Relaxed structures: CuBr

A uniaxial stress strained CuBr along [110]. Positive strain is tensile. The atoms and the rest of the lattice relaxed, so that the only stress is the imposed one.

CuBr (F-43m), -0.8% uniaxial strain along [110], relaxed in PBEsol (VASP):
{"group": "Imm2", "cell": {"a": 3.92, "b": 3.951, "c": 5.624}, "sites": [["Br", "2a", 0, 0, 0.9989], ["Cu", "2b", 0, 0.5, 0.7511]]}

CuBr (F-43m), +0.8% uniaxial strain along [110], relaxed in PBEsol (VASP):
{"group": "Imm2", "cell": {"a": 3.953, "b": 3.983, "c": 5.553}, "sites": [["Br", "2a", 0, 0, 0.0011], ["Cu", "2b", 0, 0.5, 0.2489]]}

CuBr (F-43m), +1.6% uniaxial strain along [110], relaxed in PBEsol (VASP):
{"group": "Imm2", "cell": {"a": 3.954, "b": 4.015, "c": 5.516}, "sites": [["Br", "2a", 0, 0, 0.0021], ["Cu", "2b", 0, 0.5, 0.2479]]}

CuBr (F-43m), +1.6% uniaxial strain along [110], other dimensions held, relaxed in PBEsol (VASP):
{"group": "Imm2", "cell": {"a": 3.952, "b": 4.015, "c": 5.589}, "sites": [["Br", "2a", 0, 0, 0.0022], ["Cu", "2b", 0, 0.5, 0.2478]]}
